Monoclinic AlB4N3P2 from first principles

The starting structure is that of BN (F-43m), with 2/5 of the N replaced by P and 1/5 of the B replaced by Al in one ordered arrangement.

VASP relaxed the cell in PBEsol, with PBE PAW potentials (B, N, Al, P), a 520 eV cutoff, Gaussian smearing of 0.1 eV.

Computing times, on virtual CPUs of a shared server
Method | k-points | One run
PBEsol (VASP) | 13×13×13 | 2.5 min on 6 CPUs
One run is the wall time to compute the 10-atom cell from scratch, at fixed geometry with those k-points, plus any analysis of its bands, orbitals and charges, which differs between methods.

The density of states is a broadened average over interpolated bands, and can be 20% or more from the value at the Fermi level itself. The formation energy's elemental references include orthorhombic P.

The crystal is monoclinic (Cm). Its primitive cell in POSCAR format:
AlB4N3P2
1.0
0 -2.7394 0
-5.1448 1.3697 0.193
-1.1542 1.3697 -6.1257
B N Al P
4 3 1 2
Direct
0.024 0.0294 0.0186
0.6312 0.8856 0.3768
0.7844 0.3634 0.2054
0.3892 0.1272 0.6512
0.6141 0.0775 0.1507
0.2113 0.9138 0.5088
0.9718 0.1671 0.7765
0.1298 0.5571 0.7025
0.817 0.654 0.98
0.4272 0.475 0.3795

Property | PBEsol
Formation energy (eV/atom) | −0.546
Volume per atom (Å³) | 8.69
Density of states at E_F (states/eV per atom) | 0.15

It has no band gap in PBEsol. The tight-binding model GFN1-xTB has no result, as it relaxes the crystal to another structure. The machine-learned potential MACE-MPA-0 has no result, as it relaxes the parent to another structure.